Tetragonal Ba2CuGa3Ge4 from first principles

The starting structure is a calculated one from the Alexandria database (agm004509139).

PBEsol: plane-wave DFT, gave the structure
PET-OMAD-S: machine-learned potential, relaxed for itself
HSE06: hybrid DFT, relaxed for itself

Computing times, on virtual CPUs of a shared AMD EPYC server
Method | k-points | One run
PBEsol | 7×7×3 | 82 s on 1 CPU
r2SCAN | 7×7×3 | 50 s on 1 CPU
HSE06 | 7×7×3 | 55 s on 6 CPUs
PET-OMAD-S | n/a | under 1 s on 1 CPU
One run is the wall time to compute the 10-atom cell from scratch, at fixed geometry with those k-points, plus any analysis of its bands, orbitals and charges, which differs between methods.

PBEsol: This metal's shear constants change too much with the k-mesh or smearing to give. HSE06 tends to make a metal's bands too wide and its moments too large, so a GGA is often nearer to measurement. The density of states is a broadened average over interpolated bands, and can be 20% or more from the value at the Fermi level itself.

The crystal is tetragonal, P-4m2 (No. 115), with a = 4.594 Å, c = 10.114 Å. Its sites are Cu 1a (0, 0, 0); Ga 1b (1/2, 1/2, 0), 2g (1/2, 0, 0.3719); Ge 1c (1/2, 1/2, 1/2), 1d (0, 0, 1/2), 2g (1/2, 0, 0.1201); Ba 2g (0, 1/2, 0.2421).

At 0 K, PBEsol finds no imaginary vibration at the zone centre, though PET-OMAD-S finds it unstable, with imaginary vibration at the zone centre (down to 26i cm⁻¹).

Method | Formation energy (eV/atom) | Bulk modulus (GPa) | Density of states within 0.4 eV of E_F (states/eV per atom)
PBEsol | −0.405 | 61 | 0.33
PET-OMAD-S | −0.391 | n/a | n/a
HSE06 | −0.380 | n/a | 0.25